Crystal record: Bi2Sb2S2Te3Se (Cm)

This crystal was modelled from BiSbSTe2 (Cm; itself made from Sb2Te3 by substitution) by replacing 25% of the Te by Se in an ordered pattern.

rev-vdW-DF2: plane-wave DFT (VASP), gave the structure
HSE06@PBE: hybrid DFT (GPAW), at the rev-vdW-DF2 geometry
PET-OMat-S+D3(BJ): machine-learned potential, relaxed for itself

Computing times, on virtual CPUs of a shared Intel Xeon server
Method | k-points | One run
rev-vdW-DF2 (VASP) | 6×3×6 | not given
SCAN (VASP) | 6×3×6 | not given
HSE06@PBE (GPAW) | 3×2×3 | 4 min on 4 CPUs
PET-OMat-S+D3(BJ) | n/a | under 1 s on 1 CPU
One run is the wall time to compute the 10-atom cell from scratch, at fixed geometry with those k-points, plus any analysis of its bands, orbitals and charges, which differs between methods.

Spin-orbit coupling is left out of the properties listed below, though the crystal holds Bi, Sb and Te. The formation energy's elemental references include the S8 molecule.

Property | rev-vdW-DF2 | HSE06@PBE | PET-OMat-S+D3(BJ)
Band gap (eV) | 0.51 | 0.86 | n/a
Formation energy (eV/atom) | −0.245 | n/a | −0.243
Volume per atom (Å³) | 30.00 | n/a | 29.36
Bulk modulus (GPa) | n/a | n/a | 33

In rev-vdW-DF2 the gap is direct.

At 0 K, PET-OMat-S+D3(BJ) finds no imaginary vibration in a supercell of 80 atoms. Its rev-vdW-DF2 energy of mixing from BiSbSTe2 and BiSbSSe2 in the Cm structure is +12 meV/atom.

Monoclinic, Cm (No. 8), with a = 19.820 Å, b = 4.202 Å, c = 7.266 Å, β = 97.5°
S 2a (0.6789, 0, 0.910), 2a (0.1780, 0, 0.383)
Sb 2a (0.6145, 0, 0.203), 2a (0.8900, 0, 0.304)
Se 2a (0.8166, 0, 0.597)
Te 2a (0.0049, 0, 0.008), 2a (0.3052, 0, 0.103), 2a (0.5052, 0, 0.495)
Bi 2a (0.1059, 0, 0.705), 2a (0.4007, 0, 0.793)